Relaxed structures: GeSi2

The amount of P in GeSi2 was varied, by putting it in place of one Si atom (site 7 of 8) in cells of 48 and 12 atoms. In each cell the atoms and the lattice relaxed.

GeSi2 (P3m1), relaxed in PBEsol (GPAW):
{"group": "P3m1", "cell": {"a": 3.903, "c": 19.097}, "sites": [["Ge", "1a", 0, 0, 0.1229], ["Ge", "1b", "1/3", "2/3", 0.291], ["Ge", "1b", "1/3", "2/3", 0.4199], ["Ge", "1b", "1/3", "2/3", 0.7912], ["Si", "1a", 0, 0, 0.2488], ["Si", "1a", 0, 0, 0.6254], ["Si", "1a", 0, 0, 0.7485], ["Si", "1b", "1/3", "2/3", 0.9174], ["Si", "1c", "2/3", "1/3", 0.0801], ["Si", "1c", "2/3", "1/3", 0.4624], ["Si", "1c", "2/3", "1/3", 0.5855], ["Si", "1c", "2/3", "1/3", 0.957]]}

P substituting for Si (site 7 of 8) in GeSi2 (P3m1), 3.12% P, relaxed in PBEsol (GPAW):
{"group": "P3m1", "cell": {"a": 7.811, "c": 18.986}, "sites": [["Ge", "1b", "1/3", "2/3", 0.2888], ["Ge", "1b", "1/3", "2/3", 0.4191], ["Ge", "1b", "1/3", "2/3", 0.7916], ["Ge", "1c", "2/3", "1/3", 0.1226], ["Ge", "3d", 0.1664, 0.3327, 0.1209], ["Ge", "3d", 0.3311, 0.1656, 0.792], ["Ge", "3d", 0.3333, 0.1666, 0.4201], ["Ge", "3d", 0.3334, 0.1667, 0.2907], ["P", "1a", 0, 0, 0.9554], ["Si", "1a", 0, 0, 0.0774], ["Si", "1a", 0, 0, 0.4625], ["Si", "1a", 0, 0, 0.5861], ["Si", "1b", "1/3", "2/3", 0.918], ["Si", "1c", "2/3", "1/3", 0.2488], ["Si", "1c", "2/3", "1/3", 0.627], ["Si", "1c", "2/3", "1/3", 0.7516], ["Si", "3d", 0.0002, 0.5001, 0.4624], ["Si", "3d", 0.0016, 0.5008, 0.9572], ["Si", "3d", 0.1656, 0.3311, 0.2477], ["Si", "3d", 0.1666, 0.3332, 0.6256], ["Si", "3d", 0.1669, 0.3337, 0.7491], ["Si", "3d", 0.3363, 0.1681, 0.9184], ["Si", "3d", 0.5002, 0.0003, 0.5863], ["Si", "3d", 0.5003, 0.0006, 0.0801]]}

P substituting for Si (site 7 of 8) in GeSi2 (P3m1), 12.5% P, spin-polarized, relaxed in PBEsol (GPAW):
12
Lattice="3.9226 0 0 -1.9613 3.3971 0 0 0 18.6489" pbc="T T T"
Si 1.961 1.132 1.411
Ge 0 0 2.158
Si 0 0 4.564
Ge 0 2.265 5.357
Ge 0 2.265 7.819
Si 1.961 1.132 8.615
Si 1.961 1.132 10.967
Si 0 0 11.71
Si 0 0 14.063
Ge 0 2.265 14.85
Si 0 2.265 17.243
P 1.961 1.132 17.798
